Relaxed structures: Pb3Zn2S5

Films of Pb3Zn2S5 with (010) faces were cut to different thicknesses. Each has the bulk's composition, and bare surfaces. Indices refer to the conventional cell of the ordered crystal (C2/m). The in-plane lattice was held at the bulk's, and all atoms relaxed.

Pb3Zn2S5 (C2/m), relaxed in r2SCAN+rVV10:
{"group": "C2/m", "cell": {"a": 14.953, "b": 4.102, "c": 9.959, "beta": 127.61}, "sites": [["Pb", "2b", 0, 0.5, 0], ["Pb", "4i", 0.2036, 0.5, 0.8179], ["S", "2d", 0, 0.5, 0.5], ["S", "4i", 0.0477, 0, 0.8432], ["S", "4i", 0.2432, 0.5, 0.3149], ["Zn", "4i", 0.0786, 0, 0.4391]]}

The (010) surface of Pb3Zn2S5 (C2/m), 4.1 Å film, relaxed in HSE06:
20
Lattice="12.0647 0.1377 0 -0.2304 10.2128 0 0 0 15.0424" pbc="T T F"
S -0.115 5.106 5.854
Pb 2.189 3.646 6.254
Pb 9.646 6.705 6.254
Pb 0 0 6.576
S 9.005 0.453 7.047
S 5.415 2.961 7.003
S 6.419 7.389 7.003
S 2.829 9.898 7.047
Zn 7.057 1.474 7.521
Zn 10.925 3.838 7.522
Zn 0.909 6.512 7.522
Zn 4.777 8.876 7.521
S 0.502 2.214 8.04
S 8.977 4.86 7.995
S 2.858 5.491 7.995
S 11.332 8.136 8.04
Pb 5.917 5.175 8.467
Pb 3.729 1.53 8.789
Pb 8.106 8.821 8.789
S 6.032 0.069 9.188

The (010) surface of Pb3Zn2S5 (C2/m), 4.1 Å film, relaxed in PBEsol:
20
Lattice="11.8506 0.0017 0 -0.3392 10.0201 0 0 0 15.0424" pbc="T T F"
S -0.17 5.01 5.872
Pb 2.19 3.605 6.275
Pb 9.322 6.416 6.275
Pb 0 0 6.561
S 8.883 0.485 7.043
S 5.224 2.839 6.973
S 6.287 7.183 6.973
S 2.628 9.537 7.043
Zn 6.903 1.416 7.537
Zn 10.703 3.597 7.505
Zn 0.808 6.425 7.505
Zn 4.608 8.606 7.537
S 8.723 4.528 7.999
S 2.789 5.494 7.999
S 0.532 2.172 8.069
S 10.98 7.85 8.069
Pb 5.756 5.011 8.481
Pb 3.566 1.406 8.767
Pb 7.946 8.616 8.767
S 5.925 0.001 9.17

The (010) surface of Pb3Zn2S5 (C2/m), 4.1 Å film, relaxed in r2SCAN:
20
Lattice="12.003 0.0414 0 -0.31 10.1475 0 0 0 15.0424" pbc="T T F"
S -0.155 5.074 5.852
Pb 2.181 3.636 6.255
Pb 9.512 6.553 6.255
Pb 0 0 6.54
S 5.354 2.9 7
S 6.339 7.289 7
S 8.962 0.459 7.052
S 2.731 9.73 7.052
Zn 7.002 1.436 7.54
Zn 10.847 3.7 7.503
Zn 0.846 6.489 7.503
Zn 4.691 8.753 7.54
S 0.492 2.194 8.042
S 8.888 4.677 7.99
S 2.805 5.512 7.99
S 11.201 7.994 8.042
Pb 5.847 5.094 8.502
Pb 3.665 1.459 8.788
Pb 8.028 8.73 8.788
S 6.002 0.021 9.19

The (010) surface of Pb3Zn2S5 (C2/m), 6.1 Å film, relaxed in HSE06:
30
Lattice="12.0647 0.1377 0 -0.2304 10.2128 0 0 0 17.0848" pbc="T T F"
S 5.492 3.231 6.366
S 6.342 7.12 6.366
S 9.005 0.711 6.525
S 2.83 9.64 6.525
Pb 0 0 6.599
Pb 2.708 3.698 6.597
S -0.115 5.106 6.639
Pb 9.126 6.652 6.597
Zn 6.997 1.681 6.783
Zn 4.837 8.669 6.783
S 6.032 0.069 8.542
Pb 3.477 1.041 8.542
S 0.35 1.836 8.542
Zn 11.207 4.096 8.542
S 8.857 4.86 8.542
Pb 5.917 5.175 8.542
S 2.977 5.49 8.542
Zn 0.628 6.254 8.542
S 11.485 8.515 8.542
Pb 8.357 9.31 8.542
Zn 6.997 1.681 10.302
Zn 4.837 8.669 10.302
S -0.115 5.106 10.446
Pb 0 0 10.486
Pb 2.708 3.698 10.488
Pb 9.126 6.652 10.488
S 9.005 0.711 10.56
S 2.83 9.64 10.56
S 5.492 3.231 10.719
S 6.342 7.12 10.719

The (010) surface of Pb3Zn2S5 (C2/m), 6.1 Å film, relaxed in PBEsol:
30
Lattice="11.8506 0.0017 0 -0.3392 10.0201 0 0 0 17.0848" pbc="T T F"
S 5.34 3.062 6.408
S 6.172 6.959 6.408
S 8.891 0.635 6.53
S 2.621 9.387 6.53
Pb 0 0 6.608
Pb 2.524 3.59 6.638
S -0.17 5.01 6.632
Pb 8.988 6.432 6.638
Zn 6.898 1.59 6.839
Zn 4.613 8.431 6.839
S 5.925 0.001 8.542
Pb 3.431 1.034 8.542
S 0.367 1.882 8.542
Zn 10.925 3.889 8.542
S 8.642 4.587 8.542
Pb 5.756 5.011 8.542
S 2.869 5.434 8.542
Zn 0.586 6.133 8.542
S 11.144 8.14 8.542
Pb 8.08 8.988 8.542
Zn 6.898 1.59 10.246
Zn 4.613 8.431 10.246
Pb 2.524 3.59 10.446
Pb 8.988 6.432 10.446
Pb 0 0 10.476
S -0.17 5.01 10.452
S 8.891 0.635 10.555
S 2.621 9.387 10.555
S 5.34 3.062 10.677
S 6.172 6.959 10.677

The (010) surface of Pb3Zn2S5 (C2/m), 6.1 Å film, relaxed in r2SCAN:
30
Lattice="12.003 0.0414 0 -0.31 10.1475 0 0 0 17.0848" pbc="T T F"
S 5.439 3.132 6.378
S 6.255 7.057 6.378
S 8.973 0.691 6.528
S 2.72 9.498 6.528
Pb 0 0 6.591
Pb 2.634 3.664 6.592
S -0.155 5.074 6.637
Pb 9.059 6.525 6.592
Zn 6.966 1.625 6.814
Zn 4.728 8.564 6.814
S 6.002 0.021 8.542
Pb 3.455 1.013 8.542
S 0.344 1.859 8.542
Zn 11.102 3.977 8.542
S 8.775 4.718 8.542
Pb 5.847 5.094 8.542
S 2.918 5.471 8.542
Zn 0.591 6.212 8.542
S 11.349 8.33 8.542
Pb 8.238 9.176 8.542
Zn 6.966 1.625 10.271
Zn 4.728 8.564 10.271
S -0.155 5.074 10.448
Pb 0 0 10.494
Pb 2.634 3.664 10.493
Pb 9.059 6.525 10.493
S 8.973 0.691 10.557
S 2.72 9.498 10.557
S 5.439 3.132 10.707
S 6.255 7.057 10.707

The (010) surface of Pb3Zn2S5 (C2/m), 8.2 Å film, relaxed in HSE06:
40
Lattice="12.0647 0.1377 0 -0.2304 10.2128 0 0 0 19.1272" pbc="T T F"
S -0.115 5.106 5.881
Pb 2.251 3.814 6.107
Pb 9.583 6.536 6.107
Pb 0 0 6.247
S 9.037 0.665 6.667
S 2.797 9.686 6.667
S 5.561 3.027 6.856
S 6.273 7.323 6.856
Zn 7.771 2.476 6.965
Zn 4.063 7.874 6.965
S 8.88 4.47 7.736
S 2.954 5.881 7.736
S 0.699 2.12 7.794
Zn 11.168 3.936 7.832
Zn 0.666 6.414 7.832
S 11.135 8.23 7.794
Pb 3.899 1.31 8.407
Pb 7.935 9.04 8.407
Pb 5.917 5.175 8.5
S 6.032 0.069 9.447
S -0.115 5.106 9.68
Pb 0 0 10.627
Pb 2.018 3.865 10.72
Pb 9.817 6.486 10.72
Zn 6.814 1.377 11.296
S 5.218 3.055 11.333
S 6.616 7.295 11.333
Zn 5.021 8.974 11.296
S 9.102 0.843 11.391
S 2.732 9.507 11.391
Zn 10.211 2.837 12.162
Zn 1.623 7.514 12.162
S 0.356 2.148 12.271
S 11.478 8.202 12.271
S 8.944 4.648 12.46
S 2.89 5.702 12.46
Pb 5.917 5.175 12.88
Pb 3.666 1.361 13.02
Pb 8.168 8.99 13.02
S 6.032 0.069 13.246

The (010) surface of Pb3Zn2S5 (C2/m), 8.2 Å film, relaxed in PBEsol:
40
Lattice="11.8506 0.0017 0 -0.3392 10.0201 0 0 0 19.1272" pbc="T T F"
S -0.17 5.01 5.956
Pb 2.239 3.713 6.218
Pb 9.272 6.309 6.218
Pb 0 0 6.282
S 8.891 0.582 6.698
S 2.621 9.44 6.698
S 5.366 2.895 6.923
S 6.145 7.127 6.923
Zn 7.551 2.308 7.072
Zn 3.96 7.714 7.072
S 0.663 2.059 7.901
Zn 10.933 3.744 7.877
S 8.644 4.261 7.881
S 2.867 5.761 7.881
Zn 0.578 6.278 7.877
S 10.848 7.963 7.901
Pb 3.732 1.226 8.509
Pb 7.78 8.796 8.509
Pb 5.756 5.011 8.625
S 5.925 0.001 9.4
S -0.17 5.01 9.727
Pb 0 0 10.502
Pb 2.024 3.785 10.618
Pb 9.487 6.237 10.618
S 8.962 0.752 11.246
S 5.092 2.952 11.227
S 6.419 7.07 11.227
S 2.549 9.27 11.246
Zn 6.673 1.269 11.25
Zn 4.838 8.753 11.25
Zn 10.055 2.704 12.055
Zn 1.456 7.317 12.055
S 0.39 2.116 12.204
S 11.122 7.905 12.204
S 8.716 4.43 12.429
S 2.796 5.591 12.429
Pb 5.756 5.011 12.845
Pb 3.517 1.298 12.909
Pb 7.995 8.724 12.909
S 5.925 0.001 13.171

The (010) surface of Pb3Zn2S5 (C2/m), 8.2 Å film, relaxed in r2SCAN:
40
Lattice="12.003 0.0414 0 -0.31 10.1475 0 0 0 19.1272" pbc="T T F"
S -0.155 5.074 5.912
Pb 2.226 3.768 6.136
Pb 9.467 6.421 6.136
Pb 0 0 6.236
S 8.992 0.624 6.682
S 2.701 9.565 6.682
S 5.502 2.952 6.869
S 6.191 7.237 6.869
Zn 7.694 2.392 7.015
Zn 3.999 7.797 7.015
S 0.659 2.096 7.83
S 8.797 4.363 7.799
S 2.896 5.826 7.799
S 11.034 8.093 7.83
Zn 11.079 3.822 7.853
Zn 0.614 6.367 7.853
Pb 3.84 1.261 8.44
Pb 7.853 8.928 8.44
Pb 5.847 5.094 8.55
S 6.002 0.021 9.43
S -0.155 5.074 9.698
Pb 0 0 10.578
Pb 2.006 3.834 10.687
Pb 9.687 6.355 10.687
S 9.053 0.773 11.328
Zn 6.771 1.314 11.275
S 5.188 2.999 11.297
S 6.505 7.19 11.297
Zn 4.922 8.875 11.275
S 2.64 9.416 11.328
Zn 10.156 2.744 12.112
Zn 1.537 7.445 12.112
S 0.344 2.143 12.258
S 11.349 8.046 12.258
S 8.857 4.512 12.445
S 2.836 5.677 12.445
Pb 5.847 5.094 12.892
Pb 3.62 1.326 12.991
Pb 8.073 8.863 12.991
S 6.002 0.021 13.216

The (010) surface of Pb3Zn2S5 (C2/m), 8.2 Å film, relaxed in r2SCAN+rVV10:
40
Lattice="11.8802 -0.2099 0 -0.5179 9.9362 0 0 0 19.1272" pbc="T T F"
S -0.259 4.968 5.958
Pb 0 0 6.217
Pb 2.148 3.667 6.166
Pb 9.214 6.059 6.166
S 8.894 0.452 6.646
S 2.468 9.274 6.646
S 5.334 2.763 6.843
S 6.028 6.963 6.843
Zn 7.507 2.143 7.038
Zn 3.856 7.584 7.038
S 0.617 2.028 7.879
Zn 10.879 3.485 7.895
S 8.598 4.074 7.908
S 2.764 5.653 7.908
Zn 0.483 6.242 7.895
S 10.746 7.698 7.879
Pb 3.722 1.124 8.479
Pb 7.64 8.602 8.479
Pb 5.681 4.863 8.569
S 5.94 -0.105 9.362
S -0.259 4.968 9.765
Pb 0 0 10.558
Pb 1.959 3.739 10.648
Pb 9.403 5.987 10.648
S 8.963 0.58 11.219
Zn 6.682 1.169 11.232
S 5.065 2.835 11.248
S 6.298 6.891 11.248
Zn 4.68 8.558 11.232
S 2.399 9.147 11.219
Zn 10.055 2.511 12.089
Zn 1.308 7.216 12.089
S 0.347 2.1 12.284
S 11.016 7.626 12.284
S 8.667 4.201 12.482
S 2.695 5.525 12.482
Pb 5.681 4.863 12.91
Pb 3.533 1.196 12.961
Pb 7.829 8.53 12.961
S 5.94 -0.105 13.169
